La3ZnCd2 (P4/mmm)

La3ZnCd2 was derived from La3ZnIn2 (P4/mmm) by replacing In by Cd.

PBEsol: plane-wave DFT (our DFT code), gave the structure
HSE06: hybrid DFT (our DFT code), relaxed for itself

Computing times, on virtual CPUs of a shared AMD EPYC server
Method | k-points | One run
PBEsol (our DFT code) | 10×10×3 | 29 s on 1 CPU
r2SCAN (our DFT code) | 10×10×3 | 26 s on 1 CPU
HSE06 (our DFT code) | 8×8×3 | 52 s on 4 CPUs
One run is the wall time to compute the 6-atom cell from scratch, at fixed geometry with those k-points, plus any analysis of its bands, orbitals and charges, which differs between methods.

The plasma energy is the unscreened one, from the bands' slopes on the Fermi surface, which was sampled on a fine grid of its own, and not on the k-mesh. It is not the plasmon's energy, which is shifted by transitions between bands. Among metals that have been measured, Drude fits to optical data mostly come within 10% of such values for simple and noble metals. They are up to about 40% lower for transition metals and their compounds, and lower still for strongly correlated ones. The mean over directions is a root mean square. The product ρλ of resistivity and mean free path follows from the Fermi surface alone, which was sampled on a fine grid of its own, and not on the k-mesh. It assumes one mean free path λ for all electrons, and gives neither ρ nor λ by itself. The smaller it is, the less resistivity a thin film's or wire's surfaces add. As a guide to real films it is rough: among metals that have been measured, fits to resistivity against thickness match it for some, and are larger for most, at times tenfold. The mean over directions is a harmonic one. HSE06 tends to make a metal's bands too wide and its moments too large, so a GGA is often nearer to measurement.

Formation energy (eV/atom): PBEsol gives −0.301, HSE06 gives −0.367
Volume per atom (Å³): PBEsol gives 27.48, HSE06 gives 29.39
Drude plasma energy (mean over directions), in eV: PBEsol gives 3.62
Resistivity times mean free path, ρλ (mean over directions), in 10⁻¹⁶ Ω m²: PBEsol gives 16.5

It has no band gap in PBEsol, and the states at the Fermi level are mainly La d. It has none in HSE06 either. LDA in the program GPAW has no result, as it didn't converge within the allowed steps.

At 0 K, PBEsol finds an imaginary vibration in a supercell of 192 atoms, which may only come from too few k-points, though r2SCAN in our DFT code finds no imaginary vibration at the zone centre.

The crystal is tetragonal (P4/mmm). Its primitive cell in extended XYZ format, in Å:
6
Lattice="3.7846 0 0 0 3.7846 0 0 0 11.5108" pbc="T T T"
Zn 1.892 1.892 5.755
Cd 1.892 1.892 2.011
Cd 1.892 1.892 9.5
La 0 0 0
La 0 0 4.046
La 0 0 7.465